Al3As2Sb (I-4m2)

This crystal was modelled from In3As2Sb (I-4m2; itself made from InAs by substitution) by replacing In by Al.

We optimised the atoms and lattice with plane-wave PBEsol in VASP, keeping the symmetry. We then ran the hybrid HSE06 (VASP) and r2SCAN (GPAW) on the result. For comparison we relaxed it with the machine-learned potential SevenNet-l3i5.

Computing times, on virtual CPUs of a shared server
Method | k-points | One run
PBEsol (VASP) | 6×6×6 | not given
r2SCAN (GPAW) | 6×6×6 | 9.4 min on 4 CPUs
HSE06 (VASP) | 3×3×3 | not given
SevenNet-l3i5 | n/a | under 1 s on 1 CPU
One run is the wall time to compute the 6-atom cell from scratch, at fixed geometry with those k-points, plus any analysis of its bands, orbitals and charges, which differs between methods.

Tetragonal, I-4m2 (No. 119), with a = 4.137 Å, c = 17.488 Å
As 4e (0, 0, 0.3287)
Al 4f (0, 1/2, 0.0923), 2d (1/2, 0, 1/4)
Sb 2a (0, 0, 0)

At 0 K, PBEsol finds no imaginary vibration at the zone centre.

Property | Method and value
Band gap (eV) | PBEsol gives 1.08, HSE06 gives 1.87, r2SCAN gives 1.51
Formation energy (eV/atom) | PBEsol gives −0.298, SevenNet-l3i5 gives −0.364
Volume per atom (Å³) | PBEsol gives 24.95, SevenNet-l3i5 gives 25.99
Bulk modulus (GPa) | PBEsol gives 65, SevenNet-l3i5 gives 60
Harmonic-mean hole mass (m_e) | PBEsol gives 0.20
Shear modulus (GPa) | PBEsol gives 35, SevenNet-l3i5 gives 27
Highest TO phonon at Γ (cm⁻¹) | PBEsol gives 365, SevenNet-l3i5 gives 354

In PBEsol the gap is nearly direct; the valence edge is mainly Sb p and As p.